Relaxed structures: Fe6GaBi

In Fe6GaBi, the spins of the Fe atoms were started parallel, alternating in sign from one plane of Fe to the next, or absent. The atoms, the lattice and the sizes of the moments relaxed in each state.

Fe6GaBi (P-6m2), spins ferromagnetic, relaxed in PBE (VASP):
{"group": "P-6m2", "cell": {"a": 5.444, "c": 4.29}, "sites": [["Bi", "1c", "1/3", "2/3", 0], ["Fe", "3j", 0.3523, 0.1761, 0], ["Fe", "3k", 0.5194, 0.0388, 0.5], ["Ga", "1b", 0, 0, 0.5]]}

Fe6GaBi (P-6m2), spins alternating (0001) planes, relaxed in PBE (VASP):
{"group": "P-6m2", "cell": {"a": 5.321, "c": 4.405}, "sites": [["Bi", "1e", "2/3", "1/3", 0], ["Fe", "3j", 0.1703, 0.3407, 0], ["Fe", "3k", 0.0365, 0.5182, 0.5], ["Ga", "1b", 0, 0, 0.5]]}

Fe6GaBi (P-6m2), no spin, relaxed in PBE (VASP):
{"group": "P-6m2", "cell": {"a": 5.316, "c": 4.103}, "sites": [["Bi", "1c", "1/3", "2/3", 0], ["Fe", "3j", 0.3268, 0.1634, 0], ["Fe", "3k", 0.521, 0.042, 0.5], ["Ga", "1b", 0, 0, 0.5]]}
